Relaxed structures: AsP3O4F4

In AsP3O4F4, every As atom was replaced by Sb or Bi. Each began in the structure of AsP3O4F4, and the atoms and the lattice relaxed within its symmetry.

AsP3O4F4 (P1), relaxed in r2SCAN+D4:
12
Lattice="2.538 -4.607 -0.0582 4.5244 -0.1601 4.5165 -4.7867 0.2202 4.569" pbc="T T T"
O 2.708 -4.098 1.468
F 2.737 -1.023 2.238
As -0.235 -1.104 2.276
O 0.013 -0.513 3.927
F 5.467 -3.59 4.415
F 0.794 -3.503 4.367
P 2.381 -3.647 4.536
P -2.255 -3.392 4.531
O 2.438 -4.109 6.088
F 2.564 -0.994 6.711
P -0.447 -0.947 6.88
O -0.209 -0.446 8.395

SbP3O4F4 (P1), relaxed in rVV10:
12
Lattice="2.5887 -4.6936 -0.0807 4.8329 -0.0259 4.8975 -4.4519 0.4934 4.3086" pbc="T T T"
O 2.997 -4.163 1.348
Sb -0.114 -1.349 2.291
F 2.771 -0.928 2.555
O 0.068 -0.438 4.081
P -1.728 -3.249 4.17
F 1.347 -3.06 4.361
P 2.907 -3.609 4.462
F 6.026 -3.189 4.821
O 2.958 -3.876 6.107
F 2.845 -0.808 6.966
P -0.029 -0.64 6.95
O 0.185 -0.09 8.495

SbP3O4F4 (P1), relaxed in r2SCAN+D4:
12
Lattice="2.608 -4.5798 -0.072 4.9532 0.0128 4.9299 -4.4099 0.5174 4.1894" pbc="T T T"
O 2.991 -4.075 1.32
Sb -0.111 -1.353 2.318
F 2.906 -0.763 2.702
P -1.669 -3.177 4.04
O -0.104 -0.334 4.015
P 2.962 -3.466 4.414
F 1.503 -2.78 4.486
F 6.2 -3.145 4.762
O 3.146 -3.767 6.012
F 3.028 -0.834 6.853
P 0.08 -0.579 6.868
O 0.441 -0.054 8.37

BiP3O4F4 (P1), relaxed in rVV10:
12
Lattice="2.5336 -4.5549 -0.1073 4.7689 0.0247 4.8871 -4.4531 0.4492 4.368" pbc="T T T"
O 3.006 -4.038 1.301
Bi -0.168 -1.527 2.326
F 2.714 -0.976 2.371
P -1.802 -3.155 4.235
F 1.29 -3.098 4.185
O 0.271 -0.51 4.182
O 4.341 -0.442 4.181
P 2.888 -3.53 4.451
F 5.968 -2.813 4.923
O 2.807 -3.679 6.13
P -0.098 -0.603 7
F 2.718 -0.585 7.078

BiP3O4F4 (P1), relaxed in r2SCAN+D4:
12
Lattice="2.5559 -4.4455 -0.1061 4.857 0.0495 4.8694 -4.4913 0.4388 4.3122" pbc="T T T"
O 3.016 -3.95 1.265
Bi -0.205 -1.516 2.325
F 2.797 -0.908 2.402
O 0.238 -0.487 4.119
P -1.82 -3.094 4.162
F 1.357 -2.983 4.215
P 2.906 -3.432 4.428
F 6.14 -2.698 4.851
O 2.856 -3.606 6.073
P -0.101 -0.59 6.944
F 2.839 -0.513 7.047
O -0.067 0.026 8.461

BiP3O4F4 (P1), relaxed in HSE06+D3(BJ):
12
Lattice="2.5695 -4.4868 -0.0979 4.8677 0.0318 4.8855 -4.4727 0.4605 4.2948" pbc="T T T"
O 3.022 -4 1.26
Bi -0.183 -1.486 2.325
F 2.815 -0.903 2.441
P -1.797 -3.116 4.142
O 0.21 -0.462 4.114
F 1.395 -2.976 4.252
P 2.927 -3.455 4.438
F 6.138 -2.81 4.871
O 2.901 -3.646 6.073
P -0.069 -0.579 6.93
F 2.856 -0.567 7.052
O 0.003 0.018 8.445

SbP3O4F4 (P1), held on the lattice of AsP3O4F4, relaxed in r2SCAN+D3(BJ):
12
Lattice="2.5379 -4.6041 -0.0591 4.5216 -0.1606 4.5155 -4.7831 0.2229 4.5674" pbc="T T T"
O 2.758 -4.094 1.419
Sb -0.271 -1.299 2.241
F 2.648 -1.076 2.293
O 0.059 -0.507 4.012
F 0.91 -3.377 4.276
F 5.602 -3.431 4.343
P -2.143 -3.408 4.491
P 2.463 -3.664 4.586
O 2.31 -4.092 6.15
F 2.402 -0.932 6.713
P -0.516 -0.967 6.882
O -0.262 -0.49 8.406

SbP3O4F4 (P1), held on the lattice of AsP3O4F4, relaxed in rVV10:
12
Lattice="2.5148 -4.6721 -0.0859 4.449 -0.1539 4.5049 -4.7738 0.2331 4.6249" pbc="T T T"
O 2.762 -4.103 1.436
Sb -0.227 -1.32 2.231
F 2.574 -1.13 2.247
O 0.031 -0.547 4.071
F 0.827 -3.43 4.223
F 5.467 -3.436 4.347
P -2.15 -3.409 4.546
P 2.42 -3.726 4.57
O 2.247 -4.118 6.174
F 2.313 -0.993 6.652
P -0.526 -0.963 6.938
O -0.33 -0.465 8.49

SbP3O4F4 (P1), held on the lattice of AsP3O4F4, relaxed in r2SCAN+D4:
12
Lattice="2.5399 -4.6097 -0.0583 4.5277 -0.1603 4.5188 -4.7846 0.2236 4.5659" pbc="T T T"
O 2.761 -4.1 1.419
Sb -0.27 -1.299 2.241
F 2.652 -1.075 2.295
O 0.058 -0.507 4.013
F 0.915 -3.38 4.278
F 5.611 -3.434 4.348
P -2.143 -3.414 4.49
P 2.467 -3.669 4.587
O 2.315 -4.097 6.152
F 2.409 -0.934 6.716
P -0.514 -0.966 6.883
O -0.26 -0.489 8.407

SbP3O4F4 (P1), held on the lattice of AsP3O4F4, relaxed in HSE06+D3(BJ) (doubtful: it relaxed to a cell whose proportions differ from the given one's by over 8%):
12
Lattice="2.6061 -4.7271 -0.0206 4.8468 -0.0935 4.7596 -4.5458 0.3964 4.2417" pbc="T T T"
O 2.968 -4.247 1.388
Sb -0.159 -1.327 2.208
F 2.816 -0.978 2.514
O 0.024 -0.469 3.961
P -1.79 -3.398 4.155
F 1.35 -3.177 4.337
P 2.852 -3.716 4.462
F 6.116 -3.324 4.709
O 2.848 -4.053 6.056
F 2.848 -0.916 6.8
P -0.129 -0.763 6.79
O 0.126 -0.247 8.303
